Relaxed structures: InGaS3

Biaxial strain was applied to InGaS3 in the (001) plane. Positive strain is tensile. Indices refer to the conventional cell of the ordered crystal (C2/m). The atoms and the rest of the lattice relaxed, so that the only stress is the imposed one.

InGaS3 (C2/m), -0.5% biaxial strain in the (001) plane, relaxed in r2SCAN (VASP):
{"group": "C2/m", "cell": {"a": 16.381, "b": 3.755, "c": 7.206, "beta": 101.87}, "sites": [["Ga", "4i", 0.0891, 0, 0.8004], ["In", "4i", 0.1534, 0.5, 0.3129], ["S", "4i", 0.0094, 0.5, 0.7515], ["S", "4i", 0.1712, 0, 0.5729], ["S", "4i", 0.1759, 0, 0.0896]]}

InGaS3 (C2/m), -0.5% biaxial strain in the (001) plane, relaxed in PBEsol (GPAW):
{"group": "C2/m", "cell": {"a": 16.197, "b": 3.757, "c": 7.199, "beta": 102.1}, "sites": [["Ga", "4i", 0.0898, 0, 0.8028], ["In", "4i", 0.1557, 0.5, 0.3113], ["S", "4i", 0.0077, 0.5, 0.7502], ["S", "4i", 0.1713, 0, 0.5699], ["S", "4i", 0.1811, 0, 0.0918]]}

InGaS3 (C2/m), +0.5% biaxial strain in the (001) plane, relaxed in r2SCAN (VASP):
{"group": "C2/m", "cell": {"a": 16.546, "b": 3.792, "c": 7.17, "beta": 102.01}, "sites": [["Ga", "4i", 0.0889, 0, 0.7987], ["In", "4i", 0.1514, 0.5, 0.3129], ["S", "4i", 0.0103, 0.5, 0.7518], ["S", "4i", 0.1712, 0, 0.5726], ["S", "4i", 0.1745, 0, 0.0906]]}

InGaS3 (C2/m), +0.5% biaxial strain in the (001) plane, relaxed in PBEsol (GPAW):
{"group": "C2/m", "cell": {"a": 16.36, "b": 3.795, "c": 7.158, "beta": 102.25}, "sites": [["Ga", "4i", 0.0891, 0, 0.8001], ["In", "4i", 0.1543, 0.5, 0.311], ["S", "4i", 0.0082, 0.5, 0.7503], ["S", "4i", 0.1716, 0, 0.5697], ["S", "4i", 0.1795, 0, 0.0919]]}

InGaS3 (C2/m), +1% biaxial strain in the (001) plane, relaxed in r2SCAN (VASP):
{"group": "C2/m", "cell": {"a": 16.628, "b": 3.811, "c": 7.153, "beta": 102.13}, "sites": [["Ga", "4i", 0.0889, 0, 0.7972], ["In", "4i", 0.1503, 0.5, 0.3126], ["S", "4i", 0.0108, 0.5, 0.7518], ["S", "4i", 0.1713, 0, 0.5722], ["S", "4i", 0.1738, 0, 0.0909]]}

InGaS3 (C2/m), +1% biaxial strain in the (001) plane, relaxed in PBEsol (GPAW):
{"group": "C2/m", "cell": {"a": 16.442, "b": 3.814, "c": 7.139, "beta": 102.32}, "sites": [["Ga", "4i", 0.0889, 0, 0.7989], ["In", "4i", 0.1535, 0.5, 0.311], ["S", "4i", 0.0086, 0.5, 0.7505], ["S", "4i", 0.1718, 0, 0.5697], ["S", "4i", 0.1787, 0, 0.0921]]}

InGaS3 (C2/m), +1% biaxial strain in the (001) plane, other dimensions held, relaxed in r2SCAN (VASP):
{"group": "C2/m", "cell": {"a": 16.628, "b": 3.811, "c": 7.191, "beta": 102.06}, "sites": [["Ga", "4i", 0.0891, 0, 0.7983], ["In", "4i", 0.1503, 0.5, 0.3134], ["S", "4i", 0.011, 0.5, 0.7518], ["S", "4i", 0.1712, 0, 0.5725], ["S", "4i", 0.1734, 0, 0.0915]]}

InGaS3 (C2/m), +1% biaxial strain in the (001) plane, other dimensions held, relaxed in PBEsol (GPAW):
{"group": "C2/m", "cell": {"a": 16.442, "b": 3.814, "c": 7.181, "beta": 102.29}, "sites": [["Ga", "4i", 0.0892, 0, 0.7994], ["In", "4i", 0.1535, 0.5, 0.3115], ["S", "4i", 0.0088, 0.5, 0.7504], ["S", "4i", 0.1718, 0, 0.5699], ["S", "4i", 0.1783, 0, 0.0927]]}
